Relaxed structures: Cu2ZnSnS4

In Cu2ZnSnS4, one Zn atom in 4 was replaced by Ga, Cd or In. All runs used one cell of 32 atoms, in which the atoms and the lattice relaxed.

Ga substituting for Zn in Cu2ZnSnS4 (Pmn21), 1 in 4, relaxed in r2SCAN:
32
Lattice="0 6.6226 6.3165 0 -6.6026 6.2956 7.679 0.01 6.306" pbc="T T T"
Cu 1.913 1.13 3.146
Zn 0 -2.182 3.187
S 0 2.217 3.858
S 1.798 -0.991 4.04
Sn 0 -4.426 6.323
Cu 1.932 -1.101 6.318
Cu 5.769 -1.117 6.304
Zn 3.841 2.214 6.304
Sn 0 2.231 6.368
S 3.845 -2.17 6.972
S 1.988 -5.583 7.152
S 0 -2.081 7.167
S 1.984 1.044 7.17
S 5.691 1.03 7.163
S 0 4.534 7.159
Ga 0 -2.174 9.486
Sn 3.89 -2.203 9.47
Cu 1.897 1.138 9.458
Cu 5.766 1.14 9.452
Sn 3.789 4.409 9.481
S 0 2.208 10.187
S 3.847 -4.551 10.269
S 1.797 -1.019 10.313
S 5.881 -0.981 10.346
S 3.832 2.062 10.279
S 5.882 5.594 10.323
Cu 1.91 -1.107 12.61
Cu 5.747 -1.091 12.624
Zn 3.838 2.224 12.61
S 3.834 -2.16 13.278
S 5.695 1.054 13.476
Cu 5.782 1.148 15.764

Ga substituting for Zn in Cu2ZnSnS4 (Pmn21), 1 in 4, relaxed in PBEsol:
32
Lattice="0 6.5693 6.2708 0 -6.5542 6.2549 7.6196 0.0076 6.2629" pbc="T T T"
Cu 1.899 1.124 3.123
Zn 0 -2.169 3.161
S 0 2.179 3.806
S 1.781 -0.968 4.023
Sn 0 -4.397 6.281
Cu 1.916 -1.097 6.278
Cu 5.724 -1.113 6.264
Sn 0 2.206 6.327
Zn 3.811 2.194 6.264
S 3.815 -2.147 6.909
S 1.993 -5.562 7.117
S 0 -2.034 7.1
S 1.992 1.013 7.134
S 5.626 1 7.125
S 0 4.525 7.105
Ga 0 -2.16 9.414
Sn 3.86 -2.192 9.405
Cu 1.885 1.127 9.393
Cu 5.72 1.131 9.386
Sn 3.759 4.369 9.413
S 0 2.177 10.086
S 3.816 -4.536 10.201
S 3.804 2.026 10.209
S 1.789 -0.994 10.258
S 5.839 -0.961 10.286
S 5.831 5.568 10.266
Cu 1.895 -1.105 12.527
Cu 5.704 -1.089 12.541
Zn 3.808 2.202 12.526
S 3.805 -2.14 13.172
S 5.628 1.021 13.397
Cu 5.734 1.135 15.656

Cd substituting for Zn in Cu2ZnSnS4 (Pmn21), 1 in 4, relaxed in r2SCAN:
32
Lattice="0 6.6409 6.3337 0 -6.6465 6.3397 7.6669 -0.0028 6.3367" pbc="T T T"
Zn 0 -2.241 3.171
Cu 1.935 1.095 3.159
S 1.852 -1.056 4.003
S 0 2.033 3.954
Sn 0 -4.431 6.317
Cu 1.957 -1.111 6.298
Cu 5.73 -1.111 6.389
Sn 0 2.192 6.38
Zn 3.834 2.217 6.361
S 0 -2.106 7.005
S 3.825 -2.195 7.085
S 0 4.514 7.148
S 1.964 -5.595 7.208
S 1.984 1.019 7.203
S 5.703 1.049 7.205
Cd 0 -2.205 9.526
Sn 3.848 -2.232 9.531
Cu 1.94 1.15 9.488
Cu 5.732 1.092 9.496
Sn 3.818 4.411 9.528
S 0 2.155 10.203
S 3.815 -4.521 10.35
S 5.815 -1.059 10.34
S 3.852 2.122 10.347
S 1.995 -0.954 10.436
S 5.672 5.69 10.433
Cu 5.71 -1.114 12.635
Cu 1.936 -1.113 12.726
Zn 3.833 2.215 12.698
S 3.842 -2.198 13.422
S 5.683 1.016 13.54
Cu 5.727 1.147 15.824

Cd substituting for Zn in Cu2ZnSnS4 (Pmn21), 1 in 4, relaxed in PBEsol:
32
Lattice="0 6.5865 6.2848 0 -6.5936 6.2922 7.6134 -0.0035 6.2885" pbc="T T T"
Zn 0 -2.22 3.148
Cu 1.924 1.085 3.138
S 0 2.004 3.899
S 1.832 -1.034 3.984
Sn 0 -4.393 6.271
Cu 1.942 -1.103 6.252
Cu 5.693 -1.101 6.343
Sn 0 2.179 6.332
Zn 3.806 2.199 6.311
S 3.8 -2.167 7.005
S 0 -2.06 6.954
S 0 4.509 7.092
S 1.963 -5.565 7.166
S 1.981 0.995 7.159
S 5.65 1.025 7.163
Cu 1.924 1.14 9.418
Cu 5.689 1.081 9.427
Cd 0 -2.197 9.452
Sn 3.816 -2.219 9.457
Sn 3.797 4.371 9.454
S 0 2.13 10.102
S 3.79 -4.516 10.268
S 5.782 -1.037 10.273
S 3.823 2.074 10.264
S 1.962 -0.933 10.368
S 5.652 5.657 10.364
Cu 5.672 -1.106 12.541
Cu 1.92 -1.105 12.632
Zn 3.807 2.195 12.599
S 3.814 -2.17 13.294
S 5.632 0.991 13.447
Cu 5.689 1.136 15.706

In substituting for Zn in Cu2ZnSnS4 (Pmn21), 1 in 4, relaxed in r2SCAN:
32
Lattice="0 6.6497 6.3402 0 -6.6552 6.346 7.7119 -0.0027 6.3431" pbc="T T T"
Zn 0 -2.222 3.151
Cu 1.949 1.106 3.18
S 1.85 -1.047 4.033
S 0 2.079 3.952
Sn 0 -4.51 6.305
Cu 1.967 -1.119 6.325
Cu 5.759 -1.107 6.394
Zn 3.871 2.211 6.37
Sn 0 2.195 6.471
S 3.848 -2.207 7.068
S 0 -2.064 7.068
S 0 4.573 7.133
S 2.053 -5.634 7.249
S 2.039 1.018 7.198
S 5.658 1.018 7.246
In 0 -2.201 9.535
Sn 3.913 -2.249 9.521
Cu 5.763 1.103 9.523
Cu 1.953 1.163 9.489
Sn 3.799 4.403 9.518
S 0 2.181 10.102
S 3.846 -4.537 10.364
S 1.984 -0.968 10.43
S 5.862 -1.05 10.376
S 3.865 2.115 10.361
S 5.728 5.685 10.427
Cu 1.953 -1.109 12.737
Cu 5.745 -1.121 12.668
Zn 3.841 2.208 12.713
S 3.864 -2.209 13.411
S 5.673 1.015 13.541
Cu 5.758 1.16 15.832

In substituting for Zn in Cu2ZnSnS4 (Pmn21), 1 in 4, relaxed in PBEsol:
32
Lattice="0 6.5969 6.2969 0 -6.6009 6.301 7.6534 -0.002 6.299" pbc="T T T"
Zn 0 -2.198 3.145
Cu 1.933 1.099 3.147
S 0 2.038 3.883
S 1.816 -1.011 4.016
Sn 0 -4.463 6.281
Cu 1.956 -1.103 6.278
Zn 3.829 2.198 6.314
Cu 5.727 -1.106 6.351
Sn 0 2.173 6.412
S 3.824 -2.177 6.98
S 0 -2.042 6.985
S 0 4.554 7.108
S 2.026 -5.59 7.187
S 2.04 0.989 7.179
S 5.627 1.009 7.185
Cu 5.72 1.097 9.446
Cu 1.928 1.155 9.438
In 0 -2.19 9.46
Sn 3.88 -2.228 9.455
Sn 3.773 4.371 9.453
S 0 2.16 10.075
S 3.814 -4.539 10.285
S 5.838 -1.013 10.315
S 3.839 2.06 10.283
S 1.943 -0.937 10.377
S 5.711 5.662 10.375
Cu 1.926 -1.108 12.65
Cu 5.698 -1.105 12.577
Zn 3.824 2.196 12.613
S 3.83 -2.179 13.279
S 5.613 0.987 13.478
Cu 5.725 1.153 15.737
